Orthorhombic Tm2Ni3B2C4 from first principles

The starting structure is that of Dy2Ni3B6 (Cmmm), with Dy replaced by Tm, and the B on one of its sites replaced by C.

Method
VASP relaxed the atoms and the lattice in PBE, with PBE PAW potentials (B, C, Ni_pv, Tm_3), a 520 eV cutoff, Gaussian smearing of 0.1 eV and 5×5×7 k-points along the computed cell's own vectors. The spins are collinear and spin–orbit coupling is left out, so no moment has an orbital part. An atom's moment is the part within a sphere round it, so the atoms' moments needn't add up to the cell's.

Computing times, on virtual CPUs of a shared Intel Xeon server
Method | k-points | Work | Runs | Total CPU time
PBE (VASP) | 5×5×7 | 1 cell of 11 atoms, relaxed | 7 | 4.1 h
A total includes any relaxation, mostly from another method's geometry, and further runs for band edges, spin states, other properties or references, whose cells and meshes can differ.

The 4f electrons of Tm are frozen in the core, as in Tm³⁺, so no computed moment includes theirs. By Hund's rules the free ion has 7 μB, from spin and orbit together, and a crystal's field can lower that. The PBE formation energy is against the pure elements, each relaxed by the same method, and has no fitted corrections. In a test on known compounds, such values lay typically 0.05 eV per atom from measured enthalpies, and over 0.18 in one case of ten. It doesn't show whether the crystal is stable against other compounds.

Results
Property | Method and value
Net spin moment of the 11-atom cell, without the 4f electrons of Tm | PBE gives 0.00 μB
Formation energy | PBE gives −0.206 eV/atom
Volume | PBE gives 9.60 Å³ per atom

In PBE the state given has no atom with a moment of 0.1 μB or more, and no gap or one of under 0.1 eV. Its spins started with sizes of 1.5 μB on Ni. The crystal was first relaxed from a start with parallel spins, and two other patterns of signs were then tried at that geometry. Both ended with much the same moments as the first. An order that wasn't tried may lie lower. The relaxation kept the symmetry of the atoms and their starting spins. Any distortions of under 0.02 Å were then averaged out.

Structure
The crystal is orthorhombic (Cmmm). Its 11-atom cell in JSON:
{"lattice_angstrom": [[3.7138, -4.025, 0.0], [3.7138, 4.025, 0.0], [0.0, 0.0, 3.5334]], "species": ["B", "B", "C", "C", "C", "C", "Ni", "Ni", "Ni", "Tm", "Tm"], "fractional": [[0.3791, 0.3791, 0.5], [0.6209, 0.6209, 0.5], [0.3955, 0.077, 0.5], [0.6045, 0.923, 0.5], [0.077, 0.3955, 0.5], [0.923, 0.6045, 0.5], [0.0, 0.0, 0.5], [0.2249, 0.2249, 0.0], [0.7751, 0.7751, 0.0], [0.2756, 0.7244, 0.0], [0.7244, 0.2756, 0.0]]}

Spin moments in μB, without the 4f electrons of Tm, in the same order of atoms:
PBE: 0.00 0.00 0.00 0.00 0.00 0.00 0.00 0.00 0.00 0.00 0.00